Crystal record: WCrO6 (P4/n)

This crystal was modelled from WMoO6 (P4/n; itself made from WO3 by substitution) by replacing Mo by Cr.

Structure relaxed by PBE in the program VASP. Relaxed separately: the machine-learned potential PET-OMat-S.

Computing times, on virtual CPUs of a shared server
Method | k-points | One run
PBE (VASP) | 5×5×3 | 5.3 min on 1 CPU
PET-OMat-S | n/a | under 1 s on 1 CPU
One run is the wall time to compute the 16-atom cell from scratch, at fixed geometry with those k-points, plus any analysis of its bands, orbitals and charges, which differs between methods.

The properties listed below are for a state with no moment on Cr. Spin-orbit coupling is left out of the properties listed below, though the crystal holds W.

The crystal is tetragonal (P4/n). Its primitive cell in POSCAR format:
WCrO6
1.0
4.9679 0 0
0 0 -4.9679
0 9.2033 0
O Cr W
12 2 2
Direct
0.3155 0.2995 0.7626
0.8155 0.7995 0.2374
0.2995 0.6845 0.2374
0.1845 0.2005 0.2374
0.7995 0.1845 0.7626
0.6845 0.7005 0.7626
0.2005 0.8155 0.7626
0.7005 0.3155 0.2374
0 0.5 0.0186
0.5 0 0.4739
0 0.5 0.5261
0.5 0 0.9814
0 0.5 0.1908
0.5 0 0.8092
0 0.5 0.7131
0.5 0 0.2869

Cr has 5 O at 1.58 to 1.80 Å; W has 5 O at 1.72 to 1.91 Å.

At 0 K, PET-OMat-S finds it unstable, with imaginary vibration at the zone centre (down to 49i cm⁻¹).

Band gap (eV): PBE gives 0.11
Formation energy (eV/atom): PBE gives −1.775
Volume per atom (Å³): PBE gives 14.20, PET-OMat-S gives 14.21